Relaxed structures: TiSnS2Se2

In TiSnS2Se2, one Ti atom in 6 was replaced by In or Sb. All runs used one cell of 36 atoms, in which the atoms and the lattice relaxed.

TiSnS2Se2 (Imm2), relaxed in r2SCAN+rVV10:
{"group": "Imm2", "cell": {"a": 7.108, "b": 7.478, "c": 10.465}, "sites": [["S", "4c", 0.2495, 0.5, 0.1135], ["S", "4d", 0, 0.2281, 0.3717], ["Se", "4c", 0.2369, 0, 0.127], ["Se", "4d", 0, 0.2577, 0.8822], ["Sn", "4d", 0, 0.247, 0.6254], ["Ti", "4c", 0.2395, 0, 0.3803]]}

In substituting for Ti in TiSnS2Se2 (Imm2), 1 in 6, relaxed in r2SCAN:
36
Lattice="0 -7.5247 0 0.1034 0 10.6295 -10.7771 -3.7623 5.2139" pbc="T T T"
Ti -1.689 -3.762 1.123
Se -1.869 -3.762 3.834
Sn -7.162 -9.369 3.885
Sn -7.162 -5.68 3.885
S -1.849 -7.525 4.049
Sn -0.026 -5.678 4.022
Se -5.263 -3.762 3.954
Sn -0.026 -1.847 4.022
S -5.38 -7.525 4.123
Se -10.75 -9.338 6.482
Ti -1.729 -7.525 6.453
Se -10.75 -5.711 6.482
S -7.177 -9.229 6.608
Ti -8.796 -7.525 6.553
Ti -5.419 -7.525 6.561
S -7.177 -5.821 6.608
Se -3.642 -5.701 6.568
S -0.142 -5.74 6.592
Se -3.642 -1.824 6.568
S -0.142 -1.785 6.592
Se -1.672 -7.525 9.145
Se -8.913 -7.525 9.161
Se -5.423 -7.525 9.243
S -9.058 -3.762 9.233
Sn -3.543 -5.622 9.27
Sn -3.543 -1.902 9.27
S -1.74 -3.762 9.353
S -5.286 -3.762 9.505
Se -6.946 -9.433 11.88
Se -6.946 -5.616 11.88
S -3.395 -5.482 11.928
In -8.961 -3.762 11.87
S -3.395 -2.043 11.928
Ti -4.982 -3.762 11.984
Se -8.927 -3.762 14.643
S -8.829 -7.525 14.712

In substituting for Ti in TiSnS2Se2 (Imm2), 1 in 6, relaxed in PBEsol:
36
Lattice="0 -7.5423 0 0.1029 0 10.5015 -10.4514 -3.7712 5.1485" pbc="T T T"
Ti -1.677 -3.771 1.085
Se -1.863 -3.771 3.766
Sn -6.928 -9.39 3.863
Sn -6.928 -5.694 3.863
Se -5.031 -3.771 3.889
S -1.844 -7.542 3.982
Sn -0.011 -5.702 3.995
Sn -0.011 -1.841 3.995
S -5.144 -7.542 4.08
Se -10.415 -9.372 6.388
Ti -8.568 -7.542 6.423
Ti -1.698 -7.542 6.353
Se -10.415 -5.713 6.388
Ti -5.266 -7.542 6.47
Se -3.538 -5.699 6.465
S -0.147 -5.746 6.55
Se -3.538 -1.843 6.465
S -0.147 -1.796 6.55
S -6.964 -9.26 6.564
S -6.964 -5.825 6.564
Se -8.586 -7.542 9.038
Se -1.552 -7.542 9.012
Se -5.324 -7.542 9.131
S -8.708 -3.771 9.125
Sn -3.433 -5.638 9.172
S -1.634 -3.771 9.216
Sn -3.433 -1.904 9.172
S -5.208 -3.771 9.372
Se -6.704 -9.413 11.724
Se -6.704 -5.672 11.724
In -8.649 -3.771 11.744
S -3.28 -5.492 11.823
Ti -4.9 -3.771 11.758
S -3.28 -2.051 11.823
S -8.615 -7.542 14.52
Se -8.715 -3.771 14.499

In substituting for Ti in TiSnS2Se2 (Imm2), 1 in 6, relaxed in r2SCAN+rVV10:
36
Lattice="0 -7.4854 0 0.0935 0 10.5292 -10.6741 -3.7427 5.1737" pbc="T T T"
Ti -1.701 -3.743 1.127
Se -1.868 -3.743 3.817
Sn -7.092 -9.32 3.865
Sn -7.092 -5.651 3.865
Se -5.2 -3.743 3.925
S -1.844 -7.485 4
Sn -0.02 -5.65 3.984
Sn -0.02 -1.835 3.984
S -5.305 -7.485 4.071
Se -10.65 -9.305 6.419
Ti -1.704 -7.485 6.404
Se -10.65 -5.666 6.419
Ti -8.731 -7.485 6.484
Ti -5.362 -7.485 6.499
Se -3.603 -5.654 6.495
Se -3.603 -1.831 6.495
S -7.111 -9.197 6.564
S -7.111 -5.774 6.564
S -0.136 -5.692 6.55
S -0.136 -1.793 6.55
Se -8.809 -7.485 9.096
Se -1.64 -7.485 9.082
S -8.943 -3.743 9.142
Se -5.391 -7.485 9.167
Sn -3.513 -5.592 9.188
Sn -3.513 -1.893 9.188
S -1.712 -3.743 9.254
S -5.272 -3.743 9.387
Se -6.887 -9.353 11.762
Se -6.887 -5.618 11.762
S -3.382 -5.465 11.836
In -8.862 -3.743 11.768
Ti -4.993 -3.743 11.846
S -3.382 -2.02 11.836
Se -8.868 -3.743 14.523
S -8.78 -7.485 14.56

Sb substituting for Ti in TiSnS2Se2 (Imm2), 1 in 6, relaxed in r2SCAN:
36
Lattice="0 -7.5384 0 0.0428 0 10.6299 -10.7991 -3.7692 5.2736" pbc="T T T"
Ti -1.74 -3.769 1.201
Se -1.882 -3.769 3.889
Sn -7.178 -9.382 3.959
Sn -7.178 -5.695 3.959
Sn -0.014 -5.658 4.016
Se -5.304 -3.769 3.95
Sn -0.014 -1.88 4.016
S -5.411 -7.538 4.143
S -1.805 -7.538 4.068
Ti -1.951 -7.538 6.463
Se -10.779 -9.364 6.56
S -7.199 -9.253 6.614
Ti -8.916 -7.538 6.575
Ti -5.523 -7.538 6.629
S -7.199 -5.823 6.614
S -0.077 -5.819 6.605
Se -10.779 -5.712 6.56
Se -3.633 -5.696 6.571
Se -3.633 -1.843 6.571
S -0.077 -1.719 6.605
Se -1.687 -7.538 9.149
Se -8.91 -7.538 9.196
Se -5.47 -7.538 9.23
Sn -3.562 -5.635 9.297
S -9.009 -3.769 9.338
Sn -3.562 -1.903 9.297
S -1.753 -3.769 9.433
S -5.324 -3.769 9.512
Se -7.085 -9.465 11.895
Se -7.085 -5.611 11.895
Sb -9.013 -3.769 11.908
S -3.497 -5.498 11.955
Ti -5.064 -3.769 11.978
S -3.497 -2.04 11.955
Se -9.071 -3.769 14.627
S -8.933 -7.538 14.757

Sb substituting for Ti in TiSnS2Se2 (Imm2), 1 in 6, relaxed in PBEsol:
36
Lattice="0 -7.4772 0 0.0614 0 10.5358 -10.5847 -3.7386 5.2072" pbc="T T T"
Ti -1.681 -3.739 1.154
Se -1.889 -3.739 3.83
Sn -7.035 -9.307 3.911
Sn -7.035 -5.647 3.911
Se -5.141 -3.739 3.932
S -1.817 -7.477 3.993
Sn -0.01 -5.612 3.982
Sn -0.01 -1.865 3.982
S -5.26 -7.477 4.115
Ti -1.935 -7.477 6.356
Se -10.551 -9.31 6.452
Ti -8.722 -7.477 6.498
Se -10.551 -5.644 6.452
Se -3.577 -5.623 6.483
Se -3.577 -1.855 6.483
S -7.056 -9.194 6.575
Ti -5.408 -7.477 6.57
S -7.056 -5.761 6.575
S -0.115 -5.766 6.56
S -0.115 -1.712 6.56
Se -1.587 -7.477 9.026
Se -8.682 -7.477 9.103
Se -5.402 -7.477 9.159
Sn -3.479 -5.593 9.219
S -8.792 -3.739 9.221
Sn -3.479 -1.884 9.219
S -1.656 -3.739 9.326
S -5.243 -3.739 9.452
Se -6.888 -9.379 11.756
Se -6.888 -5.575 11.756
Sb -8.823 -3.739 11.794
S -3.38 -5.475 11.87
Ti -4.915 -3.739 11.885
S -3.38 -2.002 11.87
Se -8.925 -3.739 14.523
S -8.777 -7.477 14.615

Sb substituting for Ti in TiSnS2Se2 (Imm2), 1 in 6, relaxed in r2SCAN+rVV10:
36
Lattice="0 -7.4729 0 0.0417 0 10.5442 -10.734 -3.7364 5.2319" pbc="T T T"
Ti -1.731 -3.736 1.194
Sn -7.137 -9.301 3.931
Sn -7.137 -5.644 3.931
Se -5.259 -3.736 3.931
Se -1.886 -3.736 3.869
S -1.811 -7.473 4.02
Sn -0.015 -5.611 3.979
Sn -0.015 -1.862 3.979
S -5.361 -7.473 4.096
Ti -1.933 -7.473 6.416
Se -10.714 -9.302 6.493
Ti -8.858 -7.473 6.526
Se -10.714 -5.644 6.493
Se -3.613 -5.627 6.507
Se -3.613 -1.845 6.507
S -7.156 -9.192 6.575
Ti -5.478 -7.473 6.574
S -7.156 -5.753 6.575
S -0.081 -5.75 6.563
S -0.081 -1.723 6.563
Se -8.842 -7.473 9.138
Se -1.663 -7.473 9.09
Se -5.451 -7.473 9.172
Sn -3.543 -5.586 9.225
S -8.94 -3.736 9.246
Sn -3.543 -1.887 9.225
S -1.729 -3.736 9.339
S -5.313 -3.736 9.42
Se -7.037 -9.364 11.787
Se -7.037 -5.581 11.787
Sb -8.956 -3.736 11.814
S -3.477 -5.47 11.871
Ti -5.042 -3.736 11.88
S -3.477 -2.003 11.871
Se -9.03 -3.736 14.528
S -8.898 -7.473 14.624
